Relaxed structures: HfZrZnIn

In HfZrZnIn at 15 GPa, every Zn atom was replaced by Cu or Hg. Each began in the structure of HfZrZnIn, and the atoms and the lattice relaxed at 15 GPa within its symmetry.

HfZrZnIn (I4/mmm), at 15 GPa, relaxed in r2SCAN+SOC (our DFT code):
{"group": "I4/mmm", "cell": {"a": 4.164, "c": 16.329}, "sites": [["Hf", "4e", 0, 0, 0.1379], ["In", "4c", 0, 0.5, 0], ["Zn", "4d", 0, 0.5, 0.25], ["Zr", "4e", 0, 0, 0.3646]]}

HfZrZnIn (I4/mmm), at 15 GPa, relaxed in LDA (SIESTA):
{"group": "I4/mmm", "cell": {"a": 4.075, "c": 16.202}, "sites": [["Hf", "4e", 0, 0, 0.1373], ["In", "4c", 0, 0.5, 0], ["Zn", "4d", 0, 0.5, 0.25], ["Zr", "4e", 0, 0, 0.3629]]}

HfZrCuIn (I4/mmm), at 15 GPa, relaxed in r2SCAN (our DFT code):
{"group": "I4/mmm", "cell": {"a": 4.222, "c": 15.501}, "sites": [["Cu", "4d", 0, 0.5, 0.25], ["Hf", "4e", 0, 0, 0.1392], ["In", "4c", 0, 0.5, 0], ["Zr", "4e", 0, 0, 0.3622]]}

HfZrCuIn (I4/mmm), at 15 GPa, relaxed in PBEsol (our DFT code):
{"group": "I4/mmm", "cell": {"a": 4.177, "c": 15.459}, "sites": [["Cu", "4d", 0, 0.5, 0.25], ["Hf", "4e", 0, 0, 0.139], ["In", "4c", 0, 0.5, 0], ["Zr", "4e", 0, 0, 0.3624]]}

HfZrCuIn (I4/mmm), at 15 GPa, relaxed in HSE06 (our DFT code):
{"group": "I4/mmm", "cell": {"a": 4.264, "c": 15.323}, "sites": [["Cu", "4d", 0, 0.5, 0.25], ["Hf", "4e", 0, 0, 0.1387], ["In", "4c", 0, 0.5, 0], ["Zr", "4e", 0, 0, 0.363]]}

HfZrHgIn (I4/mmm), at 15 GPa, relaxed in r2SCAN (our DFT code):
{"group": "I4/mmm", "cell": {"a": 4.266, "c": 16.745}, "sites": [["Hf", "4e", 0, 0, 0.1269], ["Hg", "4d", 0, 0.5, 0.25], ["In", "4c", 0, 0.5, 0], ["Zr", "4e", 0, 0, 0.3744]]}

HfZrHgIn (I4/mmm), at 15 GPa, relaxed in PBEsol (our DFT code):
{"group": "I4/mmm", "cell": {"a": 4.232, "c": 16.586}, "sites": [["Hf", "4e", 0, 0, 0.1269], ["Hg", "4d", 0, 0.5, 0.25], ["In", "4c", 0, 0.5, 0], ["Zr", "4e", 0, 0, 0.3745]]}

HfZrHgIn (I4/mmm), at 15 GPa, relaxed in rMS-RPBEl (VASP):
{"group": "I4/mmm", "cell": {"a": 4.268, "c": 16.647}, "sites": [["Hf", "4e", 0, 0, 0.1273], ["Hg", "4d", 0, 0.5, 0.25], ["In", "4c", 0, 0.5, 0], ["Zr", "4e", 0, 0, 0.3742]]}

HfZrHgIn (I4/mmm), at 15 GPa, relaxed in r2SCAN+SOC (our DFT code):
{"group": "I4/mmm", "cell": {"a": 4.263, "c": 16.696}, "sites": [["Hf", "4e", 0, 0, 0.1273], ["Hg", "4d", 0, 0.5, 0.25], ["In", "4c", 0, 0.5, 0], ["Zr", "4e", 0, 0, 0.374]]}

HfZrHgIn (I4/mmm), at 15 GPa, relaxed in HSE06 (our DFT code):
{"group": "I4/mmm", "cell": {"a": 4.245, "c": 16.916}, "sites": [["Hf", "4e", 0, 0, 0.1271], ["Hg", "4d", 0, 0.5, 0.25], ["In", "4c", 0, 0.5, 0], ["Zr", "4e", 0, 0, 0.3752]]}

HfZrHgIn (I4/mmm), at 15 GPa, relaxed in LDA (SIESTA):
{"group": "I4/mmm", "cell": {"a": 4.178, "c": 16.577}, "sites": [["Hf", "4e", 0, 0, 0.1279], ["Hg", "4d", 0, 0.5, 0.25], ["In", "4c", 0, 0.5, 0], ["Zr", "4e", 0, 0, 0.3739]]}
